Relaxed structures: HfZr2AlC4

One point defect at a time was put into HfZr2AlC4: C vacancy (next to 2 Al, 2 Hf and 2 Zr); Al-on-Hf antisite; Zr-on-Hf antisite. The perfect cell has 32 atoms. Its lattice was held, and the atoms relaxed.

HfZr2AlC4 (Pmmm), relaxed in PBEsol (VASP):
{"group": "Pmmm", "cell": {"a": 3.252, "b": 4.583, "c": 6.459}, "sites": [["Al", "1a", 0, 0, 0], ["C", "1e", 0, 0.5, 0], ["C", "1g", 0, 0.5, 0.5], ["C", "2s", 0.5, 0, 0.2484], ["Hf", "1c", 0, 0, 0.5], ["Zr", "2t", 0.5, 0.5, 0.2447]]}

A neutral C vacancy (next to 2 Al, 2 Hf and 2 Zr) in HfZr2AlC4 (Pmmm), 32-atom cell, relaxed in r2SCAN (VASP):
{"group": "Fmm2", "cell": {"a": 9.225, "b": 13.095, "c": 13.017}, "sites": [["Al", "8c", 0, 0.1247, 0.6255], ["Al", "8c", 0, 0.1401, 0.1143], ["C", "4a", 0, 0, 0.0001], ["C", "4a", 0, 0, 0.5003], ["C", "4a", 0, 0, 0.7459], ["C", "8c", 0, 0.2481, 0.5002], ["C", "8c", 0, 0.2488, 0.2498], ["C", "16e", 0.2414, 0.1244, 0.126], ["C", "16e", 0.2483, 0.1238, 0.3742], ["Hf", "8c", 0, 0.1249, 0.8758], ["Hf", "8c", 0, 0.1324, 0.384], ["Zr", "8b", 0.25, 0.25, 0.0053], ["Zr", "8b", 0.25, 0.25, 0.2496], ["Zr", "8d", 0.2383, 0, 0.7459], ["Zr", "8d", 0.2485, 0, 0.0015]]}

A neutral C vacancy (next to 2 Al, 2 Hf and 2 Zr) in HfZr2AlC4 (Pmmm), 32-atom cell, relaxed in PBEsol (VASP):
{"group": "Fmm2", "cell": {"a": 9.165, "b": 13.007, "c": 12.918}, "sites": [["Al", "8c", 0, 0.1251, 0.6254], ["Al", "8c", 0, 0.138, 0.1143], ["C", "4a", 0, 0, 0.0022], ["C", "4a", 0, 0, 0.5008], ["C", "4a", 0, 0, 0.7471], ["C", "8c", 0, 0.2481, 0.5001], ["C", "8c", 0, 0.2487, 0.2495], ["C", "16e", 0.2429, 0.1243, 0.126], ["C", "16e", 0.2484, 0.124, 0.3744], ["Hf", "8c", 0, 0.1248, 0.876], ["Hf", "8c", 0, 0.1319, 0.3828], ["Zr", "8b", 0.25, 0.25, 0.0046], ["Zr", "8b", 0.25, 0.25, 0.2495], ["Zr", "8d", 0.2389, 0, 0.7462], ["Zr", "8d", 0.2496, 0, 0.0013]]}

A neutral Al-on-Hf antisite in HfZr2AlC4 (Pmmm), 32-atom cell, relaxed in r2SCAN (VASP):
{"group": "Fmmm", "cell": {"a": 9.225, "b": 13.017, "c": 13.095}, "sites": [["Al", "4a", 0, 0, 0], ["Al", "8c", 0, 0.25, 0.25], ["Al", "8h", 0, 0.2482, 0], ["C", "8d", 0.25, 0, 0.25], ["C", "8e", 0.25, 0.25, 0], ["C", "8f", 0.25, 0.25, 0.25], ["C", "8g", 0.2489, 0, 0.5], ["C", "16m", 0, 0.1248, 0.1234], ["C", "16m", 0, 0.1254, 0.3739], ["Hf", "4b", 0, 0, 0.5], ["Hf", "8i", 0, 0, 0.2482], ["Zr", "32p", 0.2478, 0.1272, 0.1242]]}

A neutral Al-on-Hf antisite in HfZr2AlC4 (Pmmm), 32-atom cell, relaxed in PBEsol (VASP):
{"group": "Fmmm", "cell": {"a": 9.165, "b": 12.918, "c": 13.007}, "sites": [["Al", "4a", 0, 0, 0], ["Al", "8c", 0, 0.25, 0.25], ["Al", "8h", 0, 0.2484, 0], ["C", "8d", 0.25, 0, 0.25], ["C", "8e", 0.25, 0.25, 0], ["C", "8f", 0.25, 0.25, 0.25], ["C", "8g", 0.2493, 0, 0.5], ["C", "16m", 0, 0.125, 0.1232], ["C", "16m", 0, 0.1256, 0.374], ["Hf", "4b", 0, 0, 0.5], ["Hf", "8i", 0, 0, 0.2482], ["Zr", "32p", 0.2481, 0.127, 0.1243]]}

A neutral Zr-on-Hf antisite in HfZr2AlC4 (Pmmm), 32-atom cell, relaxed in r2SCAN (VASP):
{"group": "Fmmm", "cell": {"a": 9.225, "b": 13.017, "c": 13.095}, "sites": [["Al", "8c", 0, 0.25, 0.25], ["Al", "8h", 0, 0.2495, 0.5], ["C", "8d", 0.25, 0, 0.25], ["C", "8e", 0.25, 0.25, 0], ["C", "8f", 0.25, 0.25, 0.25], ["C", "8g", 0.2484, 0, 0.5], ["C", "16m", 0, 0.1255, 0.3752], ["C", "16m", 0, 0.1267, 0.1263], ["Hf", "4b", 0, 0, 0.5], ["Hf", "8i", 0, 0, 0.2503], ["Zr", "4a", 0, 0, 0], ["Zr", "32p", 0.2498, 0.1281, 0.3749]]}

A neutral Zr-on-Hf antisite in HfZr2AlC4 (Pmmm), 32-atom cell, relaxed in PBEsol (VASP):
{"group": "Fmmm", "cell": {"a": 9.165, "b": 12.918, "c": 13.007}, "sites": [["Al", "8c", 0, 0.25, 0.25], ["Al", "8h", 0, 0.2497, 0.5], ["C", "8d", 0.25, 0, 0.25], ["C", "8e", 0.25, 0.25, 0], ["C", "8f", 0.25, 0.25, 0.25], ["C", "8g", 0.2486, 0, 0.5], ["C", "16m", 0, 0.1258, 0.3751], ["C", "16m", 0, 0.1268, 0.1261], ["Hf", "4b", 0, 0, 0.5], ["Hf", "8i", 0, 0, 0.2503], ["Zr", "4a", 0, 0, 0], ["Zr", "32p", 0.2498, 0.1277, 0.3749]]}
